Zr2V3Pb3Si (P-62m)

The starting structure is that of Zr5Pb3Si (P63/mcm), with the Zr on one of its sites replaced by V.

Method
VASP relaxed the atoms and the lattice in PBE, with PBE PAW potentials (Si, V_pv, Zr_sv, Pb_d), a 520 eV cutoff, Gaussian smearing of 0.1 eV and 4×4×5 k-points along the computed cell's own vectors. The spins are collinear and spin–orbit coupling is left out, so no moment has an orbital part. An atom's moment is the part within a sphere round it, so the atoms' moments needn't add up to the cell's. In a test, such moments on V to Ni lay typically 0.2 to 0.4 μB from measured ordered moments. In a test, a search of spin orders like the one below ended with antiparallel spins for three in four known antiferromagnets, and with parallel ones for seven in eight ferromagnets.

Computing times, on virtual CPUs of a shared Intel Xeon server
Method | k-points | Work | Runs | Total CPU time
PBE (VASP) | 4×4×5 | 1 cell of 18 atoms, relaxed | 16 | 17 h
A total includes any relaxation, mostly from another method's geometry, and further runs for band edges, spin states, other properties or references, whose cells and meshes can differ.

The PBE formation energy is against the pure elements, each relaxed by the same method, and has no fitted corrections. In a test on known compounds, such values lay typically 0.05 eV per atom from measured enthalpies, and over 0.18 in one case of ten.

Structure
The crystal is hexagonal, P-62m (No. 189), with a = 8.480 Å, c = 5.730 Å. These and the sites are of the conventional cell, and the computed one has 18 atoms.

Element | Site | Position | Spin moment in PBE (μB)
Si | 2e | 0, 0, 0.2856 | 0.02
V | 3g | 0, 0.7263, 1/2 | 1.60
V | 3f | 0, 0.2290, 0 | −1.52
Zr | 4h | 1/3, 2/3, 0.2527 | −0.06
Pb | 3g | 0, 0.3725, 1/2 | 0.00
Pb | 3f | 0, 0.6102, 0 | 0.00

Results
Net spin moment of the 18-atom cell: PBE gives 0.03 μB
Formation energy: PBE gives 0.098 eV/atom
Volume: PBE gives 19.83 Å³ per atom

In PBE the state given has antiparallel spins that cancel, and no gap or one of under 0.1 eV. Its spins started with sizes of 2.5 μB on V. The crystal was first relaxed from a start with parallel spins, and two other patterns of signs were then tried at that geometry. The lower lay 17 meV per atom of V below the first state, so it was relaxed in its turn and is the one given. The first had no atom with a moment of 0.1 μB or more, with a net moment of 0.02 μB for this cell. An order that wasn't tried may lie lower. The relaxation kept the symmetry of the atoms and their starting spins. Any distortions of under 0.02 Å were then averaged out. The crystal started in the space group P63/mcm and ended in P-62m. That change may belong to this one state at 0 K, and need not be seen in a sample.

As the formation energy is positive, the crystal is unstable against its elements in this method.